Relaxed structures: CdO

Films of CdO were cut with (100), (110) or (101) faces. Each has the bulk's composition, and bare surfaces. The in-plane lattice was held at the bulk's, and all atoms relaxed.

CdO (I4/m), relaxed in HSE06 (our DFT code):
{"group": "I4/m", "cell": {"a": 9.066, "c": 3.764}, "sites": [["Cd", "8h", 0.1118, 0.711, 0], ["O", "8h", 0.1222, 0.2922, 0]]}

CdO (I4/m), relaxed in PBEsol+D3(BJ) (SIESTA):
{"group": "I4/m", "cell": {"a": 9.031, "c": 3.726}, "sites": [["Cd", "8h", 0.1085, 0.7113, 0], ["O", "8h", 0.1251, 0.2918, 0]]}

The (100) surface of CdO (I4/m), 9.0 Å film, relaxed in HSE06 (our DFT code):
16
Lattice="9.0674 0 0 0 3.7615 0 0 0 20.0447" pbc="T T F"
O 1.133 0 7.669
Cd 3.4 0 7.719
O 5.667 0 7.669
Cd 7.934 0 7.719
Cd 1.133 1.881 8.862
O 3.4 1.881 8.889
Cd 5.667 1.881 8.862
O 7.934 1.881 8.889
O 1.133 1.881 11.156
Cd 3.4 1.881 11.182
O 5.667 1.881 11.156
Cd 7.934 1.881 11.182
Cd 1.133 0 12.326
Cd 5.667 0 12.326
O 3.4 0 12.376
O 7.934 0 12.376

The (100) surface of CdO (I4/m), 9.0 Å film, relaxed in PBEsol (our DFT code):
16
Lattice="9.0327 0 0 0 3.7436 0 0 0 20.0447" pbc="T T F"
O 1.129 0 7.661
Cd 3.387 0 7.718
O 5.645 0 7.661
Cd 7.904 0 7.718
Cd 1.129 1.872 8.868
O 3.387 1.872 8.895
Cd 5.645 1.872 8.868
O 7.904 1.872 8.894
O 1.129 1.872 11.15
Cd 3.387 1.872 11.177
O 5.646 1.872 11.15
Cd 7.904 1.872 11.177
Cd 1.129 0 12.327
Cd 5.646 0 12.327
O 3.387 0 12.383
O 7.904 0 12.383

The (100) surface of CdO (I4/m), 9.0 Å film, relaxed in r2SCAN (our DFT code):
16
Lattice="9.0664 0 0 0 3.7589 0 0 0 20.0447" pbc="T T F"
O 1.133 0 7.656
Cd 3.4 0 7.705
O 5.666 0 7.656
Cd 7.933 0 7.705
Cd 1.133 1.879 8.866
O 3.4 1.879 8.89
Cd 5.666 1.879 8.866
O 7.933 1.879 8.89
O 1.133 1.879 11.155
Cd 3.4 1.879 11.178
O 5.666 1.879 11.155
Cd 7.933 1.879 11.178
Cd 1.133 0 12.34
Cd 5.666 0 12.34
O 3.4 0 12.389
O 7.933 0 12.389

The (100) surface of CdO (I4/m), 9.0 Å film, relaxed in PBEsol+D3(BJ) (SIESTA):
16
Lattice="9.023 0 0 0 3.7334 0 0 0 20.0447" pbc="T T F"
O 1.128 0 7.635
O 5.639 0 7.635
Cd 3.384 0 7.698
Cd 7.895 0 7.698
Cd 1.128 1.867 8.874
O 3.384 1.867 8.896
Cd 5.639 1.867 8.874
O 7.895 1.867 8.896
O 1.128 1.867 11.149
O 5.639 1.867 11.149
Cd 3.384 1.867 11.171
Cd 7.895 1.867 11.171
Cd 1.128 0 12.347
Cd 5.639 0 12.347
O 3.384 0 12.41
O 7.895 0 12.41

The (110) surface of CdO (I4/m), 12.8 Å film, relaxed in HSE06 (our DFT code):
16
Lattice="6.6818 -0.0017 0 -1.0578 3.6097 0 0 0 23.6253" pbc="T T F"
O 2.641 0.774 6.55
Cd 2.955 2.826 6.812
Cd 1.061 0.311 7.893
O 4.593 3.306 8.107
O 0.585 2.131 9.102
Cd 5.141 1.506 9.303
Cd 1.988 2.542 10.644
O 3.655 1.071 10.753
O 1.969 2.537 12.872
Cd 3.636 1.066 12.981
Cd 0.483 2.102 14.322
O 5.039 1.477 14.524
O 1.031 0.302 15.518
Cd 4.563 3.297 15.732
Cd 2.669 0.782 16.814
O 2.983 2.834 17.075

The (110) surface of CdO (I4/m), 12.8 Å film, relaxed in PBEsol (our DFT code):
16
Lattice="6.6557 0 0 -1.0528 3.5925 0 0 0 23.6253" pbc="T T F"
O 2.625 0.769 6.533
Cd 2.909 2.803 6.937
Cd 1.041 0.305 7.856
O 4.582 3.293 8.174
O 0.614 2.13 9.073
Cd 5.165 1.514 9.376
Cd 2.009 2.539 10.613
O 3.662 1.073 10.789
O 1.941 2.519 12.836
Cd 3.594 1.053 13.012
Cd 0.438 2.079 14.25
O 4.989 1.462 14.553
O 1.021 0.299 15.452
Cd 4.562 3.287 15.769
Cd 2.694 0.789 16.688
O 2.978 2.823 17.093

The (110) surface of CdO (I4/m), 12.8 Å film, relaxed in r2SCAN (our DFT code):
16
Lattice="6.6807 -0.0007 0 -1.0571 3.6072 0 0 0 23.6253" pbc="T T F"
O 2.648 0.776 6.535
Cd 2.936 2.819 6.911
Cd 1.046 0.307 7.84
O 4.602 3.307 8.169
O 0.636 2.145 9.059
Cd 5.205 1.525 9.373
Cd 2.036 2.555 10.607
O 3.692 1.082 10.787
O 1.931 2.525 12.839
Cd 3.588 1.051 13.019
Cd 0.418 2.081 14.253
O 4.988 1.462 14.566
O 1.022 0.299 15.456
Cd 4.578 3.3 15.785
Cd 2.688 0.788 16.714
O 2.975 2.83 17.091

The (110) surface of CdO (I4/m), 12.8 Å film, relaxed in PBEsol+D3(BJ) (SIESTA):
16
Lattice="6.6477 0.003 0 -1.0499 3.5827 0 0 0 23.6253" pbc="T T F"
O 2.681 0.786 6.529
Cd 2.936 2.806 7.115
Cd 1.05 0.308 7.788
O 4.631 3.302 8.332
O 0.76 2.168 9.009
Cd 5.349 1.567 9.54
Cd 2.177 2.583 10.538
O 3.789 1.111 10.884
O 1.808 2.475 12.741
Cd 3.421 1.002 13.088
Cd 0.249 2.018 14.085
O 4.838 1.418 14.617
O 0.966 0.283 15.294
Cd 4.548 3.278 15.837
Cd 2.662 0.78 16.51
O 2.916 2.8 17.096

The (101) surface of CdO (I4/m), 10.4 Å film, relaxed in HSE06 (our DFT code):
24
Lattice="6.6818 -0.0005 0 -0.5289 6.6608 0 0 0 21.9367" pbc="T T F"
O 4.764 3.338 6.6
Cd 3.614 1.695 6.845
O 2.629 6.401 7.16
Cd 0.014 3.329 7.372
Cd 4.042 5.01 7.81
O 1.657 2.229 7.909
Cd 1.463 0.042 8.476
O 6.181 5.151 8.514
O 3.564 4.402 9.942
Cd 2.18 2.814 10.02
O 1.995 0.684 10.564
Cd 5.682 4.569 10.602
Cd 2.925 5.997 11.335
O 0.459 3.221 11.372
Cd 0.273 1.092 11.917
O 5.043 6.164 11.995
O 2.426 5.415 13.422
Cd 0.991 3.864 13.46
O 0.797 1.677 14.028
Cd 4.565 5.556 14.127
Cd 2.439 0.576 14.565
O 5.978 4.164 14.777
Cd 5.521 2.21 15.092
O 4.372 0.567 15.337

The (101) surface of CdO (I4/m), 10.4 Å film, relaxed in PBEsol (our DFT code):
24
Lattice="6.6557 0 0 -0.5264 6.6349 0 0 0 21.9367" pbc="T T F"
O 4.762 3.34 6.613
Cd 3.667 1.677 6.922
O 2.602 6.372 7.141
Cd 0.014 3.274 7.442
Cd 4.017 5.001 7.823
O 1.685 2.211 7.933
Cd 1.449 0.037 8.482
O 6.145 5.131 8.521
O 3.567 4.393 9.943
Cd 2.203 2.799 10.037
O 1.968 0.68 10.565
Cd 5.681 4.558 10.609
Cd 2.893 5.968 11.328
O 0.476 3.21 11.372
Cd 0.241 1.092 11.9
O 5.007 6.132 11.993
O 2.428 5.394 13.416
Cd 0.995 3.853 13.455
O 0.759 1.679 14.003
Cd 4.556 5.525 14.114
Cd 2.431 0.616 14.494
O 5.971 4.154 14.796
Cd 5.433 2.213 15.015
O 4.339 0.55 15.324

The (101) surface of CdO (I4/m), 10.4 Å film, relaxed in r2SCAN (our DFT code):
24
Lattice="6.6807 -0.0002 0 -0.5286 6.6598 0 0 0 21.9367" pbc="T T F"
O 4.809 3.312 6.618
Cd 3.696 1.647 6.895
O 2.612 6.367 7.149
Cd 0.06 3.334 7.426
Cd 4.021 4.967 7.81
O 1.725 2.238 7.921
Cd 1.445 0.061 8.466
O 6.164 5.17 8.508
O 3.592 4.389 9.95
Cd 2.233 2.785 10.047
O 1.963 0.665 10.571
Cd 5.713 4.601 10.607
Cd 2.892 5.964 11.329
O 0.49 3.24 11.365
Cd 0.221 1.12 11.89
O 5.014 6.175 11.987
O 2.442 5.394 13.428
Cd 1.009 3.844 13.471
O 0.729 1.667 14.016
Cd 4.585 5.597 14.127
Cd 2.394 0.571 14.511
O 5.994 4.197 14.788
Cd 5.438 2.257 15.041
O 4.325 0.593 15.319

The (101) surface of CdO (I4/m), 10.4 Å film, relaxed in PBEsol+D3(BJ) (SIESTA):
24
Lattice="6.6477 0.0008 0 -0.525 6.6269 0 0 0 21.9367" pbc="T T F"
O 4.869 3.237 6.643
Cd 3.793 1.555 6.968
O 2.59 6.262 7.096
Cd 0.13 3.312 7.539
Cd 3.972 4.852 7.824
O 1.825 2.219 7.959
Cd 1.461 0.051 8.457
O 6.113 5.166 8.504
O 3.635 4.328 9.976
Cd 2.311 2.709 10.096
O 1.894 0.617 10.586
Cd 5.751 4.657 10.62
Cd 2.814 5.856 11.317
O 0.548 3.269 11.351
Cd 0.132 1.177 11.84
O 4.93 6.186 11.961
O 2.452 5.347 13.433
Cd 0.981 3.835 13.48
O 0.617 1.667 13.978
Cd 4.593 5.662 14.113
Cd 2.313 0.574 14.398
O 5.974 4.252 14.841
Cd 5.296 2.332 14.969
O 4.221 0.65 15.294
